Fe3Li (Pm-3m)

This crystal was modelled from Fe3Ag (P4/mmm; itself made from Fe3Pt by substitution) by replacing Ag by Li.

The geometry is from PBEsol (our DFT code, 420 eV cutoff) under symmetry constraints. Values from the machine-learned potential PET-OMat-S and LDA (VASP) follow a separate relaxation.

Computing times, on virtual CPUs of a shared Intel Xeon (Granite Rapids) server
Method | k-points | One run
PBEsol (our DFT code) | 9×9×9 | 16 s on 1 CPU
LDA (VASP) | 9×9×9 | not given
PET-OMat-S | n/a | 1.7 s on 1 CPU
One run is the wall time to compute the 4-atom cell from scratch, at fixed geometry with those k-points, plus any analysis of its bands, orbitals and charges, which differs between methods.

The density of states is a broadened average over interpolated bands, and can be 20% or more from the value at the Fermi level itself. The Fermi velocity is from interpolated bands, which at times puts it 10 to 20% too low. Bulk Fe3Li was computed with parallel spins. At its relaxed geometry under PBEsol, the lower of two antiparallel starts ends about 70 meV per magnetic atom higher, and no other order was tried.

Property | PBEsol | PET-OMat-S | LDA
Formation energy (eV/atom) | 0.269 | 0.219 | 0.234
Spin moment per atom (μB) | 1.42 | n/a | 1.30
Volume per atom (Å³) | 10.59 | 11.60 | 10.12
Bulk modulus (GPa) | 147 | 89 | 176
Density of states at E_F (states/eV per atom) | 0.74 | n/a | 0.76
Shear modulus (GPa) | 61 | 27 | 62
Highest phonon at Γ (cm⁻¹) | 553 | 491 | n/a
Mean Fermi velocity (10⁵ m/s) | 3.3 | n/a | 3.2

It has no band gap in PBEsol, and the states at the Fermi level are mainly Fe d.

At 0 K, PBEsol finds no imaginary vibration at the zone centre. In PBEsol it is unstable against its elements.

data_Fe3Li
_symmetry_space_group_name_H-M 'Pm-3m'
_symmetry_Int_Tables_number 221
_cell_length_a 3.486
_cell_length_b 3.486
_cell_length_c 3.486
_cell_angle_alpha 90
_cell_angle_beta 90
_cell_angle_gamma 90
loop_
_atom_site_label
_atom_site_fract_x
_atom_site_fract_y
_atom_site_fract_z
Fe1 0 0 0.5
Li1 0.5 0.5 0.5